Relaxed structures: Zn2SSe

One point defect at a time was put into Zn2SSe: Se-on-S antisite; Zn vacancy (next to 3 S and 1 Se); Zn vacancy (next to 1 S and 3 Se). The perfect cell has 36 atoms. Its lattice was held, and the atoms relaxed.

A neutral Se-on-S antisite in Zn2SSe (P3m1), 36-atom cell, relaxed in PBEsol (Quantum ESPRESSO):
{"group": "R3m", "cell": {"a": 11.624, "c": 19.112}, "sites": [["S", "3a", 0, 0, 0.1526], ["S", "3a", 0, 0, 0.4859], ["S", "18c", 0.0012, 0.3336, 0.1524], ["Se", "3a", 0, 0, 0.8189], ["Se", "9b", 0.1096, 0.5548, 0.6548], ["Se", "9b", 0.11, 0.555, 0.3191], ["Se", "9b", 0.111, 0.5555, 0.987], ["Zn", "3a", 0, 0, 0.2739], ["Zn", "3a", 0, 0, 0.6073], ["Zn", "3a", 0, 0, 0.945], ["Zn", "9b", 0.1032, 0.5516, 0.4463], ["Zn", "9b", 0.1108, 0.5554, 0.7822], ["Zn", "9b", 0.111, 0.2219, 0.448], ["Zn", "18c", 0.0007, 0.3334, 0.94]]}

A neutral Zn vacancy (next to 3 S and 1 Se) in Zn2SSe (P3m1), 36-atom cell, spin-polarized, relaxed in PBEsol (Quantum ESPRESSO):
{"group": "R3m", "cell": {"a": 11.624, "c": 19.112}, "sites": [["S", "9b", 0.2207, 0.1103, 0.2622], ["S", "9b", 0.222, 0.111, 0.9305], ["S", "9b", 0.222, 0.444, 0.2625], ["Se", "3a", 0, 0, 0.1092], ["Se", "3a", 0, 0, 0.4305], ["Se", "3a", 0, 0, 0.7647], ["Se", "18c", 0.0007, 0.3339, 0.7649], ["Zn", "3a", 0, 0, 0.5587], ["Zn", "3a", 0, 0, 0.8937], ["Zn", "9b", 0.2117, 0.1059, 0.0517], ["Zn", "9b", 0.2214, 0.4428, 0.0471], ["Zn", "9b", 0.222, 0.4439, 0.3833], ["Zn", "18c", 0.0055, 0.3347, 0.8943]]}
